Relaxed structures: CaMgY2Au4

In CaMgY2Au4, one Ca atom in 4 was replaced by Ti, Zr or Cd. All runs used one cell of 32 atoms, in which the atoms and the lattice relaxed.

CaMgY2Au4 (R-3m), relaxed in r2SCAN (VASP):
{"group": "R-3m", "cell": {"a": 4.974, "c": 24.344}, "sites": [["Au", "6c", 0, 0, 0.1253], ["Au", "6c", 0, 0, 0.3794], ["Ca", "3a", 0, 0, 0], ["Mg", "3b", 0, 0, 0.5], ["Y", "6c", 0, 0, 0.2465]]}

CaMgY2Au4 (R-3m), relaxed in PBEsol (Quantum ESPRESSO):
{"group": "R-3m", "cell": {"a": 4.925, "c": 24.092}, "sites": [["Au", "6c", 0, 0, 0.1256], ["Au", "6c", 0, 0, 0.379], ["Ca", "3a", 0, 0, 0], ["Mg", "3b", 0, 0, 0.5], ["Y", "6c", 0, 0, 0.2471]]}

CaMgY2Au4 (R-3m), relaxed in N12 (VASP):
{"group": "R-3m", "cell": {"a": 4.947, "c": 24.217}, "sites": [["Au", "6c", 0, 0, 0.1255], ["Au", "6c", 0, 0, 0.3781], ["Ca", "3a", 0, 0, 0], ["Mg", "3b", 0, 0, 0.5], ["Y", "6c", 0, 0, 0.2466]]}

Ti substituting for Ca in CaMgY2Au4 (R-3m), 1 in 4, relaxed in r2SCAN (VASP):
{"group": "R-3m", "cell": {"a": 9.899, "c": 24.293}, "sites": [["Au", "6c", 0, 0, 0.1181], ["Au", "6c", 0, 0, 0.3769], ["Au", "18h", 0.0054, 0.5027, 0.8748], ["Au", "18h", 0.0272, 0.5136, 0.6275], ["Ca", "9e", 0, 0.5, 0], ["Mg", "3b", 0, 0, 0.5], ["Mg", "9d", 0, 0.5, 0.5], ["Ti", "3a", 0, 0, 0], ["Y", "6c", 0, 0, 0.2466], ["Y", "18h", 0.0018, 0.5009, 0.246]]}

Ti substituting for Ca in CaMgY2Au4 (R-3m), 1 in 4, relaxed in PBEsol (Quantum ESPRESSO):
{"group": "R-3m", "cell": {"a": 9.806, "c": 24.047}, "sites": [["Au", "6c", 0, 0, 0.1182], ["Au", "6c", 0, 0, 0.3766], ["Au", "18h", 0.0053, 0.5026, 0.8746], ["Au", "18h", 0.0272, 0.5136, 0.6274], ["Ca", "9e", 0, 0.5, 0], ["Mg", "3b", 0, 0, 0.5], ["Mg", "9d", 0, 0.5, 0.5], ["Ti", "3a", 0, 0, 0], ["Y", "6c", 0, 0, 0.2471], ["Y", "18h", 0.0024, 0.5012, 0.2463]]}

Ti substituting for Ca in CaMgY2Au4 (R-3m), 1 in 4, relaxed in N12 (VASP):
{"group": "R-3m", "cell": {"a": 9.84, "c": 24.159}, "sites": [["Au", "6c", 0, 0, 0.1192], ["Au", "6c", 0, 0, 0.3773], ["Au", "18h", 0.0024, 0.5012, 0.8744], ["Au", "18h", 0.0226, 0.5113, 0.6269], ["Ca", "9e", 0, 0.5, 0], ["Mg", "3b", 0, 0, 0.5], ["Mg", "9d", 0, 0.5, 0.5], ["Ti", "3a", 0, 0, 0], ["Y", "6c", 0, 0, 0.2466], ["Y", "18h", 0.0004, 0.5002, 0.2465]]}

Zr substituting for Ca in CaMgY2Au4 (R-3m), 1 in 4, relaxed in r2SCAN (VASP):
{"group": "R-3m", "cell": {"a": 9.931, "c": 24.34}, "sites": [["Au", "6c", 0, 0, 0.1198], ["Au", "6c", 0, 0, 0.3775], ["Au", "18h", 0.0057, 0.5028, 0.8751], ["Au", "18h", 0.0189, 0.5094, 0.625], ["Ca", "9e", 0, 0.5, 0], ["Mg", "3b", 0, 0, 0.5], ["Mg", "9d", 0, 0.5, 0.5], ["Y", "6c", 0, 0, 0.2469], ["Y", "18h", 0.0029, 0.5015, 0.2456], ["Zr", "3a", 0, 0, 0]]}

Zr substituting for Ca in CaMgY2Au4 (R-3m), 1 in 4, relaxed in PBEsol (Quantum ESPRESSO):
{"group": "R-3m", "cell": {"a": 9.837, "c": 24.092}, "sites": [["Au", "6c", 0, 0, 0.1201], ["Au", "6c", 0, 0, 0.3774], ["Au", "18h", 0.0054, 0.5027, 0.8749], ["Au", "18h", 0.0186, 0.5093, 0.6249], ["Ca", "9e", 0, 0.5, 0], ["Mg", "3b", 0, 0, 0.5], ["Mg", "9d", 0, 0.5, 0.5], ["Y", "6c", 0, 0, 0.2474], ["Y", "18h", 0.0033, 0.5017, 0.246], ["Zr", "3a", 0, 0, 0]]}

Zr substituting for Ca in CaMgY2Au4 (R-3m), 1 in 4, relaxed in N12 (VASP):
{"group": "R-3m", "cell": {"a": 9.873, "c": 24.204}, "sites": [["Au", "6c", 0, 0, 0.1205], ["Au", "6c", 0, 0, 0.3771], ["Au", "18h", 0.003, 0.5015, 0.8748], ["Au", "18h", 0.0157, 0.5079, 0.6251], ["Ca", "9e", 0, 0.5, 0], ["Mg", "3b", 0, 0, 0.5], ["Mg", "9d", 0, 0.5, 0.5], ["Y", "6c", 0, 0, 0.2467], ["Y", "18h", 0.0018, 0.5009, 0.2461], ["Zr", "3a", 0, 0, 0]]}

Cd substituting for Ca in CaMgY2Au4 (R-3m), 1 in 4, relaxed in r2SCAN (VASP):
{"group": "R-3m", "cell": {"a": 9.906, "c": 24.224}, "sites": [["Au", "6c", 0, 0, 0.1269], ["Au", "6c", 0, 0, 0.382], ["Au", "18h", 0.003, 0.5015, 0.3782], ["Au", "18h", 0.0053, 0.5027, 0.1265], ["Ca", "9e", 0, 0.5, 0], ["Cd", "3a", 0, 0, 0], ["Mg", "3b", 0, 0, 0.5], ["Mg", "9d", 0, 0.5, 0.5], ["Y", "6c", 0, 0, 0.2466], ["Y", "18h", 0.0075, 0.5037, 0.7511]]}

Cd substituting for Ca in CaMgY2Au4 (R-3m), 1 in 4, relaxed in PBEsol (Quantum ESPRESSO):
{"group": "R-3m", "cell": {"a": 9.804, "c": 23.999}, "sites": [["Au", "6c", 0, 0, 0.1269], ["Au", "6c", 0, 0, 0.3809], ["Au", "18h", 0.0018, 0.5009, 0.3778], ["Au", "18h", 0.0045, 0.5022, 0.1267], ["Ca", "9e", 0, 0.5, 0], ["Cd", "3a", 0, 0, 0], ["Mg", "3b", 0, 0, 0.5], ["Mg", "9d", 0, 0.5, 0.5], ["Y", "6c", 0, 0, 0.2472], ["Y", "18h", 0.0068, 0.5034, 0.7508]]}

Cd substituting for Ca in CaMgY2Au4 (R-3m), 1 in 4, relaxed in N12 (VASP):
{"group": "R-3m", "cell": {"a": 9.849, "c": 24.096}, "sites": [["Au", "6c", 0, 0, 0.1268], ["Au", "6c", 0, 0, 0.3803], ["Au", "18h", 0.0014, 0.5007, 0.3773], ["Au", "18h", 0.0037, 0.5019, 0.1264], ["Ca", "9e", 0, 0.5, 0], ["Cd", "3a", 0, 0, 0], ["Mg", "3b", 0, 0, 0.5], ["Mg", "9d", 0, 0.5, 0.5], ["Y", "6c", 0, 0, 0.2472], ["Y", "18h", 0.007, 0.5035, 0.7512]]}
